Trigonal LiCoMn3O8 from first principles

The starting structure is that of NaMn4O8 (C2/m), with the Mn on one of its sites replaced by Co, and Na replaced by Li.

VASP relaxed the atoms and the lattice in PBE+U, with PBE PAW potentials (Li_sv, O, Mn_pv, Co), a 520 eV cutoff, Gaussian smearing of 0.05 eV, U = 3.9 eV on Mn d, U = 3.32 eV on Co d and 5×5×5 k-points along the computed cell's own vectors. r2SCAN was run once at that geometry, with no U, from the same starting spins. The spins are collinear and spin–orbit coupling is left out, so no moment has an orbital part. An atom's moment is the part within a sphere round it, so the atoms' moments needn't add up to the cell's. In a test, such moments on V to Ni lay typically 0.2 to 0.4 μB from measured ordered moments. In a test, a search of spin orders like the one below ended with antiparallel spins for three in four known antiferromagnets, and with parallel ones for seven in eight ferromagnets.

Computing times, on virtual CPUs of a shared Intel Xeon server
Method | k-points | Work | Runs | Total CPU time
PBE+U (VASP) | 5×5×5 | 1 cell of 13 atoms, relaxed | 20 | 6 h
r2SCAN (VASP) | 5×5×5 | 1 cell of 13 atoms, fixed geometry | 1 | 30 min
A total includes any relaxation, mostly from another method's geometry, and further runs for band edges, spin states, other properties or references, whose cells and meshes can differ.

The PBE+U formation energy is against the pure elements, each relaxed by the same method but with no U on Mn or Co. It includes the fitted corrections of Wang et al. (2021) that the Materials Project uses: −0.687 eV for each O, −1.668 eV for each Mn and −1.638 eV for each Co. In a test on known compounds, such values lay typically 0.05 eV per atom from measured enthalpies, and over 0.18 in one case of ten. It doesn't show whether the crystal is stable against other compounds.

Net spin moment of the 13-atom cell: PBE+U gives 9.00 μB, r2SCAN gives 8.99 μB
Formation energy: PBE+U gives −1.799 eV/atom
Volume: PBE+U gives 11.22 Å³ per atom

In PBE+U the state given has parallel spins, and a gap at the computed k-points. Its spins started with sizes of 5 μB on Mn and 0.6 μB on Co. The crystal was first relaxed from a start with parallel spins, and two other patterns of signs were then tried at that geometry. The first state is the one given. The nearest other had antiparallel spins that don't cancel, with a net moment of 3.00 μB for this cell, and lay 26 meV per atom of Mn above it. An order that wasn't tried may lie lower. The same was done from high starting moments on Co, which ended 15 meV per atom higher, with up to 2.0 μB on Co. The relaxation kept the symmetry of the atoms and their starting spins. Any distortions of under 0.02 Å were then averaged out. The crystal started in the space group C2/m and ended in R-3m.

The crystal is trigonal, R-3m (No. 166, hexagonal axes), with a = 5.745 Å, c = 15.305 Å. These and the sites are of the conventional cell, and the computed one has 13 atoms.

Element | Site | Position | Spin moment in PBE+U (μB) | Spin moment in r2SCAN (μB)
Li | 3b | 0, 0, 1/2 | 0.00 | 0.00
O | 6c | 0, 0, 0.2690 | −0.10 | −0.01
O | 18h | 0.1691, 0.3382, 0.0651 | −0.07 | −0.01
Mn | 9e | 0, 1/2, 0 | 3.16 | 2.95
Co | 3a | 0, 0, 0 | 0.08 | 0.07